Tetragonal CuAl3P2Se2 from first principles

The starting structure is a calculated one, made by putting other elements into a structure from the Materials Project or the Crystallography Open Database and relaxing it with the learned potential PET-OMat.

Structure relaxed by HSE06 in our DFT code. Relaxed separately: r2SCAN (our DFT code) and PBEsol+U+SOC (our DFT code; an effective U of 7 eV on Cu d (orthogonalised atomic orbitals)).

Computing times, on virtual CPUs of a shared AMD EPYC server
Method | k-points | One run
HSE06 (our DFT code) | 7×7×2 | 69 s on 2 CPUs
r2SCAN (our DFT code) | 7×7×2 | 37 s on 1 CPU
PBEsol+U+SOC (our DFT code) | 7×7×2 | 66 s on 1 CPU
MS2 (GPAW) | 7×7×2 | not given
SCAN+rVV10 (VASP) | 7×7×2 | not given
ωB97X (VASP) | 5×5×2 | not given
One run is the wall time to compute the 8-atom cell from scratch, at fixed geometry with those k-points, plus any analysis of its bands, orbitals and charges, which differs between methods. Semilocal runs correct the energies, forces and stresses of ωB97X (VASP) for a coarse k-mesh, and a single run's time leaves them out.

The formation energy's elemental references include orthorhombic P.

The crystal is tetragonal (P-4m2). Its primitive cell in extended XYZ format, in Å:
8
Lattice="3.8915 0 0 0 3.8915 0 0 0 11.1978" pbc="T T T"
Al 0 0 5.599
Al 1.946 1.946 2.883
Al 1.946 1.946 8.315
P 0 1.946 4.236
P 1.946 0 6.962
Cu 0 0 0
Se 0 1.946 9.743
Se 1.946 0 1.454

Cu has 4 Se at 2.43 Å.

Property | Method and value
Band gap (eV) | HSE06 gives 1.93, r2SCAN gives 1.20, PBEsol+U+SOC gives 1.37
Formation energy (eV/atom) | HSE06 gives −0.767, r2SCAN gives −0.745
Volume per atom (Å³) | HSE06 gives 21.20, r2SCAN gives 21.06, PBEsol+U+SOC gives 21.02
Bulk modulus (GPa) | HSE06 gives 78, r2SCAN gives 81, PBEsol+U+SOC gives 78
Harmonic-mean electron mass (m_e) | r2SCAN gives 0.410, PBEsol+U+SOC gives 0.421
Harmonic-mean hole mass (m_e) | r2SCAN gives 0.67, PBEsol+U+SOC gives 0.39

ωB97X typically makes a semiconductor's gap 4.2 eV too wide. The hybrid ωB97X in the program VASP disagrees on the band gap, giving 6.58 eV.

At 0 K, PBEsol in the program VASP finds no imaginary vibration at the zone centre.